Relaxed structures: Y8ZnAs3Te4

In Y8ZnAs3Te4, one As atom in 6 was replaced by Al or Si. All runs used one cell of 32 atoms, in which the atoms and the lattice relaxed.

Y8ZnAs3Te4 (R-3m), relaxed in r2SCAN (our DFT code):
{"group": "R-3m", "cell": {"a": 8.435, "c": 21.133}, "sites": [["As", "9e", 0, 0.5, 0], ["Te", "3b", 0, 0, 0.5], ["Te", "9d", 0, 0.5, 0.5], ["Y", "6c", 0, 0, 0.2609], ["Y", "18h", 0.004, 0.502, 0.7404], ["Zn", "3a", 0, 0, 0]]}

Y8ZnAs3Te4 (R-3m), relaxed in PBEsol (our DFT code):
{"group": "R-3m", "cell": {"a": 8.317, "c": 20.81}, "sites": [["As", "9e", 0, 0.5, 0], ["Te", "3b", 0, 0, 0.5], ["Te", "9d", 0, 0.5, 0.5], ["Y", "6c", 0, 0, 0.2605], ["Y", "18h", 0.0006, 0.5003, 0.7414], ["Zn", "3a", 0, 0, 0]]}

Y8ZnAs3Te4 (R-3m), relaxed in BEEF-vdW (VASP):
{"group": "R-3m", "cell": {"a": 8.46, "c": 21.2}, "sites": [["As", "9e", 0, 0.5, 0], ["Te", "3b", 0, 0, 0.5], ["Te", "9d", 0, 0.5, 0.5], ["Y", "6c", 0, 0, 0.2613], ["Y", "18h", 0.0019, 0.5009, 0.7405], ["Zn", "3a", 0, 0, 0]]}

Y8ZnAs3Te4 (R-3m), relaxed in r2SCAN+rVV10 (our DFT code):
{"group": "R-3m", "cell": {"a": 8.4, "c": 21.039}, "sites": [["As", "9e", 0, 0.5, 0], ["Te", "3b", 0, 0, 0.5], ["Te", "9d", 0, 0.5, 0.5], ["Y", "6c", 0, 0, 0.2607], ["Y", "18h", 0.0036, 0.5018, 0.7406], ["Zn", "3a", 0, 0, 0]]}

Al substituting for As in Y8ZnAs3Te4 (R-3m), 1 in 6, relaxed in r2SCAN (our DFT code):
{"group": "C2/m", "cell": {"a": 14.729, "b": 8.386, "c": 14.975, "beta": 108.77}, "sites": [["Al", "2c", 0, 0, 0.5], ["As", "2b", 0, 0.5, 0], ["As", "4e", 0.25, 0.25, 0], ["As", "4f", 0.25, 0.25, 0.5], ["Te", "4i", 0.2476, 0.5, 0.2473], ["Te", "4i", 0.249, 0, 0.2481], ["Te", "8j", 0.0006, 0.2515, 0.7513], ["Y", "4i", 0.128, 0, 0.8897], ["Y", "4i", 0.1295, 0.5, 0.3899], ["Y", "4i", 0.13, 0.5, 0.8914], ["Y", "4i", 0.1309, 0, 0.3898], ["Y", "8j", 0.1183, 0.2474, 0.1102], ["Y", "8j", 0.1231, 0.2519, 0.6147], ["Zn", "2a", 0, 0, 0], ["Zn", "2d", 0, 0.5, 0.5]]}

Al substituting for As in Y8ZnAs3Te4 (R-3m), 1 in 6, relaxed in PBEsol (our DFT code):
{"group": "C2/m", "cell": {"a": 14.514, "b": 8.27, "c": 14.734, "beta": 108.75}, "sites": [["Al", "2c", 0, 0, 0.5], ["As", "2b", 0, 0.5, 0], ["As", "4e", 0.25, 0.25, 0], ["As", "4f", 0.25, 0.25, 0.5], ["Te", "4i", 0.2478, 0.5, 0.2477], ["Te", "4i", 0.2487, 0, 0.2477], ["Te", "8j", 0.0005, 0.251, 0.7508], ["Y", "4i", 0.1296, 0, 0.8881], ["Y", "4i", 0.1296, 0.5, 0.8907], ["Y", "4i", 0.1303, 0.5, 0.3883], ["Y", "4i", 0.1317, 0, 0.3881], ["Y", "8j", 0.1196, 0.2502, 0.1117], ["Y", "8j", 0.1245, 0.2515, 0.6164], ["Zn", "2a", 0, 0, 0], ["Zn", "2d", 0, 0.5, 0.5]]}

Al substituting for As in Y8ZnAs3Te4 (R-3m), 1 in 6, relaxed in BEEF-vdW (VASP):
{"group": "C2/m", "cell": {"a": 14.772, "b": 8.409, "c": 15.011, "beta": 108.74}, "sites": [["Al", "2c", 0, 0, 0.5], ["As", "2b", 0, 0.5, 0], ["As", "4e", 0.25, 0.25, 0], ["As", "4f", 0.25, 0.25, 0.5], ["Te", "4i", 0.2477, 0.5, 0.2474], ["Te", "4i", 0.2491, 0, 0.2483], ["Te", "8j", 0.0005, 0.2515, 0.7511], ["Y", "4i", 0.1291, 0, 0.8893], ["Y", "4i", 0.1301, 0.5, 0.8918], ["Y", "4i", 0.1305, 0.5, 0.3895], ["Y", "4i", 0.1309, 0, 0.3901], ["Y", "8j", 0.119, 0.249, 0.1106], ["Y", "8j", 0.1233, 0.25, 0.6147], ["Zn", "2a", 0, 0, 0], ["Zn", "2d", 0, 0.5, 0.5]]}

Al substituting for As in Y8ZnAs3Te4 (R-3m), 1 in 6, relaxed in r2SCAN+rVV10 (our DFT code):
{"group": "C2/m", "cell": {"a": 14.668, "b": 8.353, "c": 14.907, "beta": 108.77}, "sites": [["Al", "2c", 0, 0, 0.5], ["As", "2b", 0, 0.5, 0], ["As", "4e", 0.25, 0.25, 0], ["As", "4f", 0.25, 0.25, 0.5], ["Te", "4i", 0.2477, 0.5, 0.2473], ["Te", "4i", 0.2489, 0, 0.248], ["Te", "8j", 0.0006, 0.2514, 0.7512], ["Y", "4i", 0.1282, 0, 0.8893], ["Y", "4i", 0.1295, 0.5, 0.3895], ["Y", "4i", 0.1299, 0.5, 0.8911], ["Y", "4i", 0.1309, 0, 0.3893], ["Y", "8j", 0.1185, 0.2478, 0.1105], ["Y", "8j", 0.1232, 0.252, 0.615], ["Zn", "2a", 0, 0, 0], ["Zn", "2d", 0, 0.5, 0.5]]}

Si substituting for As in Y8ZnAs3Te4 (R-3m), 1 in 6, relaxed in r2SCAN (our DFT code):
{"group": "C2/m", "cell": {"a": 14.648, "b": 8.412, "c": 14.935, "beta": 108.96}, "sites": [["As", "2b", 0, 0.5, 0], ["As", "4e", 0.25, 0.25, 0], ["As", "4f", 0.25, 0.25, 0.5], ["Si", "2c", 0, 0, 0.5], ["Te", "4i", 0.2493, 0.5, 0.2489], ["Te", "4i", 0.2499, 0.5, 0.7496], ["Te", "8j", 0.0002, 0.251, 0.7507], ["Y", "4i", 0.1277, 0, 0.8895], ["Y", "4i", 0.1281, 0, 0.3923], ["Y", "4i", 0.129, 0.5, 0.3894], ["Y", "4i", 0.1306, 0.5, 0.8913], ["Y", "8j", 0.1191, 0.2467, 0.1107], ["Y", "8j", 0.1195, 0.2492, 0.6113], ["Zn", "2a", 0, 0, 0], ["Zn", "2d", 0, 0.5, 0.5]]}

Si substituting for As in Y8ZnAs3Te4 (R-3m), 1 in 6, relaxed in PBEsol (our DFT code):
{"group": "C2/m", "cell": {"a": 14.445, "b": 8.288, "c": 14.705, "beta": 108.94}, "sites": [["As", "2b", 0, 0.5, 0], ["As", "4e", 0.25, 0.25, 0], ["As", "4f", 0.25, 0.25, 0.5], ["Si", "2c", 0, 0, 0.5], ["Te", "4i", 0.2493, 0.5, 0.2488], ["Te", "4i", 0.2498, 0.5, 0.7494], ["Te", "8j", 0.0001, 0.2508, 0.7505], ["Y", "4i", 0.1284, 0, 0.3912], ["Y", "4i", 0.1291, 0, 0.8881], ["Y", "4i", 0.1302, 0.5, 0.3877], ["Y", "4i", 0.1303, 0.5, 0.8906], ["Y", "8j", 0.1205, 0.2493, 0.1121], ["Y", "8j", 0.1209, 0.2471, 0.6128], ["Zn", "2a", 0, 0, 0], ["Zn", "2d", 0, 0.5, 0.5]]}

Si substituting for As in Y8ZnAs3Te4 (R-3m), 1 in 6, relaxed in BEEF-vdW (VASP):
{"group": "C2/m", "cell": {"a": 14.687, "b": 8.433, "c": 14.974, "beta": 108.96}, "sites": [["As", "2b", 0, 0.5, 0], ["As", "4e", 0.25, 0.25, 0], ["As", "4f", 0.25, 0.25, 0.5], ["Si", "2c", 0, 0, 0.5], ["Te", "4i", 0.2494, 0.5, 0.2488], ["Te", "4i", 0.2496, 0.5, 0.7491], ["Te", "8j", 0.0001, 0.251, 0.7506], ["Y", "4i", 0.1279, 0, 0.3929], ["Y", "4i", 0.1287, 0, 0.8892], ["Y", "4i", 0.1302, 0.5, 0.389], ["Y", "4i", 0.1308, 0.5, 0.8917], ["Y", "8j", 0.1197, 0.2466, 0.6112], ["Y", "8j", 0.1199, 0.2482, 0.111], ["Zn", "2a", 0, 0, 0], ["Zn", "2d", 0, 0.5, 0.5]]}

Si substituting for As in Y8ZnAs3Te4 (R-3m), 1 in 6, relaxed in r2SCAN+rVV10 (our DFT code):
{"group": "C2/m", "cell": {"a": 14.589, "b": 8.375, "c": 14.869, "beta": 108.95}, "sites": [["As", "2b", 0, 0.5, 0], ["As", "4e", 0.25, 0.25, 0], ["As", "4f", 0.25, 0.25, 0.5], ["Si", "2c", 0, 0, 0.5], ["Te", "4i", 0.2493, 0.5, 0.2488], ["Te", "4i", 0.2499, 0.5, 0.7496], ["Te", "8j", 0.0002, 0.251, 0.7507], ["Y", "4i", 0.1278, 0, 0.8892], ["Y", "4i", 0.1282, 0, 0.3919], ["Y", "4i", 0.1291, 0.5, 0.389], ["Y", "4i", 0.1305, 0.5, 0.8911], ["Y", "8j", 0.1193, 0.2471, 0.1109], ["Y", "8j", 0.1198, 0.2491, 0.6117], ["Zn", "2a", 0, 0, 0], ["Zn", "2d", 0, 0.5, 0.5]]}
